Relaxed structures: Sb13PSe14Te7

A second P atom was put on Sb sites at different distances from the first, in P-doped Sb2Se2Te. All runs used one cell of 35 atoms, in which the atoms and the lattice relaxed.

Sb13PSe14Te7 (R3), relaxed in r2SCAN+D3(BJ):
{"group": "R3", "cell": {"a": 10.833, "c": 29.662}, "sites": [["P", "3a", 0, 0, 0.9824], ["Sb", "3a", 0, 0, 0.7885], ["Sb", "9b", 0.0379, 0.7972, 0.4552], ["Sb", "9b", 0.0456, 0.8071, 0.667], ["Sb", "9b", 0.1395, 0.43, 0.7901], ["Sb", "9b", 0.1476, 0.427, 0.0004], ["Se", "3a", 0, 0, 0.1737], ["Se", "3a", 0, 0, 0.3927], ["Se", "9b", 0.048, 0.8089, 0.0624], ["Se", "9b", 0.0495, 0.8099, 0.8398], ["Se", "9b", 0.1413, 0.4232, 0.174], ["Se", "9b", 0.1458, 0.4288, 0.3943], ["Te", "3a", 0, 0, 0.6065], ["Te", "9b", 0.0516, 0.8125, 0.2734], ["Te", "9b", 0.1539, 0.4427, 0.6061]]}

Sb13PSe14Te7 (R3), relaxed in rVV10:
{"group": "R3", "cell": {"a": 11.091, "c": 29.389}, "sites": [["P", "3a", 0, 0, 0.0176], ["Sb", "3a", 0, 0, 0.2096], ["Sb", "9b", 0.044, 0.2367, 0.8753], ["Sb", "9b", 0.0544, 0.2405, 0.6683], ["Sb", "9b", 0.1337, 0.707, 0.2097], ["Sb", "9b", 0.1403, 0.7127, 0.0019], ["Se", "3a", 0, 0, 0.6065], ["Se", "3a", 0, 0, 0.8231], ["Se", "9b", 0.0477, 0.2409, 0.4894], ["Se", "9b", 0.0503, 0.2383, 0.272], ["Se", "9b", 0.1426, 0.7156, 0.8236], ["Se", "9b", 0.1434, 0.7144, 0.6047], ["Te", "3a", 0, 0, 0.3969], ["Te", "9b", 0.0443, 0.2233, 0.0631], ["Te", "9b", 0.1457, 0.7183, 0.3967]]}

Sb12P2Se14Te7 (P1), close pair, relaxed in r2SCAN+D3(BJ):
35
Lattice="10.1885 3.5118 0.0009 -8.1604 7.0512 0.0117 2.0408 -5.8596 9.9027" pbc="T T T"
Sb 6.186 3.486 0.027
Sb -2.008 3.611 0.099
Sb 2.034 3.552 0.108
Sb -4.131 6.966 0.076
Sb 4.091 6.988 0.058
Se 4.071 2.366 1.812
Se 2.023 5.835 1.824
Se -6.097 5.888 1.818
Se -2.047 5.882 1.786
Se 6.103 5.884 1.773
Se -0.021 2.34 1.858
Se 8.155 2.346 1.885
Sb -2.016 1.112 3.645
Sb 2.075 1.131 3.649
Sb 6.246 1.256 3.619
Sb -0.05 4.58 3.632
Sb 3.993 4.729 3.627
Sb -4.086 4.782 3.631
Sb 10.159 1.146 3.68
Se 2.021 3.516 5.144
Se -0.004 -0.022 5.164
Se 4.039 -0.002 5.166
Se 8.18 0.045 5.174
Se -6.158 3.541 5.17
Se -2.021 3.519 5.198
Se 6.131 3.492 5.167
Te 6.136 -1.225 8.143
Te 10.307 -1.197 8.127
Te -4.262 2.264 8.143
Te 0.094 2.306 8.129
Te 3.962 2.417 8.134
Te -2.046 -1.192 8.153
Te 2.075 -0.934 8.177
P 4.014 4.689 9.435
P 2.015 1.274 9.467

Sb12P2Se14Te7 (P1), close pair, relaxed in rVV10:
35
Lattice="10.4324 3.5989 0.0022 -8.3537 7.2203 0.0051 2.0915 -6.0065 9.78" pbc="T T T"
Sb 2.078 3.636 0.005
Sb -2.05 3.682 0.021
Se -0.021 2.379 1.818
Se 4.173 2.426 1.8
Se 8.356 2.393 1.82
Se -6.249 6.031 1.799
Se -2.083 6.028 1.766
Se 2.058 5.986 1.799
Se 6.251 6.031 1.773
Sb -2.065 1.145 3.633
Sb 2.111 1.168 3.645
Sb 6.364 1.263 3.622
Sb -0.038 4.717 3.637
Sb 4.106 4.836 3.63
Sb -4.18 4.886 3.631
Sb 10.411 1.174 3.668
Se -0.005 -0.02 5.193
Se 4.166 0.026 5.202
Se 8.375 0.008 5.21
Se -2.082 3.578 5.237
Se 2.07 3.609 5.18
Se 6.254 3.578 5.202
Se -6.29 3.652 5.204
Te -2.095 -1.228 7.936
Te 6.282 -1.248 7.927
Te 10.569 -1.235 7.946
Te -4.346 2.317 7.948
Te 0.104 2.35 7.944
Te 2.117 -0.972 7.976
Te 4.057 2.475 7.964
P 2.066 1.29 9.341
P 4.123 4.807 9.312
Sb 8.432 -2.439 9.759
Sb -2.127 1.132 9.774
Sb 6.262 1.158 9.76

Sb12P2Se14Te7 (P1), middle pair, relaxed in r2SCAN+D3(BJ):
35
Lattice="10.2309 3.5761 0.0275 -8.161 7.084 -0.0017 2.0491 -5.8951 9.9077" pbc="T T T"
Sb -1.985 3.584 0.034
Sb 2.056 3.649 0.037
Sb -4.148 7.023 0.013
Sb 4.11 7.099 0.024
Sb -0.053 7.158 0.019
Sb 6.216 3.537 0.076
Se 8.187 2.391 1.83
Se 2.072 5.835 1.789
Se -6.106 5.916 1.849
Se -2.061 5.898 1.76
Se 6.122 5.925 1.85
Se 0.012 2.41 1.889
Se 4.146 2.421 1.919
Sb 6.395 1.328 3.595
Sb -0.002 4.502 3.612
Sb 4.005 4.697 3.552
Sb -4.278 4.853 3.582
Sb 2.114 1.086 3.673
Sb -2.079 1.2 3.658
P 10.225 1.305 4.04
Se 0.021 -0.188 5.142
Se 2.043 3.494 5.136
Se 6.181 3.556 5.138
Se -6.394 3.752 5.087
Se 4.038 -0.019 5.16
Se 8.491 0.282 5.16
Se -1.988 3.422 5.171
Te 6.172 -1.11 8.129
Te -4.197 2.288 8.064
Te -0.004 2.393 8.148
Te 4.107 2.512 8.132
Te -2.014 -1.179 8.152
Te 10.36 -1.216 8.154
Te 2.075 -1.118 8.162
P 4.139 4.754 9.371

Sb12P2Se14Te7 (P1), middle pair, relaxed in rVV10:
35
Lattice="10.4456 3.6418 0.0129 -8.3397 7.2354 -0.0057 2.0885 -6.033 9.8197" pbc="T T T"
Se 8.365 2.441 1.8
Se -2.105 6.03 1.778
Se 2.099 5.978 1.781
Se 6.265 6.046 1.834
Se -6.254 6.051 1.808
Se 0.014 2.44 1.857
Se 4.219 2.44 1.889
Sb 6.455 1.334 3.601
Sb 0.019 4.664 3.608
Sb 4.081 4.823 3.597
Sb -4.288 4.93 3.593
Sb 2.146 1.095 3.661
Sb -2.132 1.219 3.655
P 10.437 1.265 4.016
Se -6.509 3.786 5.125
Se 0.016 -0.244 5.169
Se 4.174 0.003 5.204
Se 8.653 0.202 5.176
Se -2.088 3.558 5.202
Se 2.078 3.586 5.188
Se 6.287 3.64 5.186
Te 6.299 -1.168 7.941
Te -4.308 2.338 7.927
Te 10.576 -1.266 7.994
Te -2.067 -1.223 7.976
Te 2.119 -1.16 7.979
Te -0.022 2.415 7.952
Te 4.184 2.556 7.96
P 4.21 4.836 9.278
Sb 0.065 -2.396 9.787
Sb 8.434 -2.445 9.818
Sb 4.178 -2.321 9.797
Sb -2.171 1.138 9.792
Sb 6.28 1.216 9.754
Sb 2.047 1.286 9.761

Sb12P2Se14Te7 (R3), far pair, relaxed in r2SCAN+D3(BJ):
{"group": "R3", "cell": {"a": 10.774, "c": 29.807}, "sites": [["P", "3a", 0, 0, 0.0163], ["P", "3a", 0, 0, 0.1996], ["Sb", "9b", 0.0361, 0.2345, 0.8787], ["Sb", "9b", 0.0488, 0.2416, 0.6651], ["Sb", "9b", 0.1379, 0.7095, 0.0001], ["Sb", "9b", 0.1414, 0.7203, 0.2126], ["Se", "3a", 0, 0, 0.6043], ["Se", "3a", 0, 0, 0.8274], ["Se", "9b", 0.0502, 0.2417, 0.2736], ["Se", "9b", 0.0524, 0.2402, 0.4938], ["Se", "9b", 0.145, 0.7157, 0.6037], ["Se", "9b", 0.1657, 0.707, 0.8284], ["Te", "3a", 0, 0, 0.393], ["Te", "9b", 0.0445, 0.2247, 0.0596], ["Te", "9b", 0.1463, 0.7195, 0.3935]]}

Sb12P2Se14Te7 (R3), far pair, relaxed in rVV10:
{"group": "R3", "cell": {"a": 11.033, "c": 29.488}, "sites": [["P", "3a", 0, 0, 0.801], ["P", "3a", 0, 0, 0.984], ["Sb", "9b", 0.0434, 0.8046, 0.6643], ["Sb", "9b", 0.0549, 0.8092, 0.4558], ["Sb", "9b", 0.1356, 0.4311, 0.7896], ["Sb", "9b", 0.1408, 0.4246, 0.9997], ["Se", "3a", 0, 0, 0.1761], ["Se", "3a", 0, 0, 0.3962], ["Se", "9b", 0.0415, 0.8324, 0.8407], ["Se", "9b", 0.0494, 0.8123, 0.0624], ["Se", "9b", 0.1424, 0.4265, 0.1766], ["Se", "9b", 0.1426, 0.425, 0.3938], ["Te", "3a", 0, 0, 0.6032], ["Te", "9b", 0.0508, 0.8116, 0.2697], ["Te", "9b", 0.1536, 0.4429, 0.6046]]}
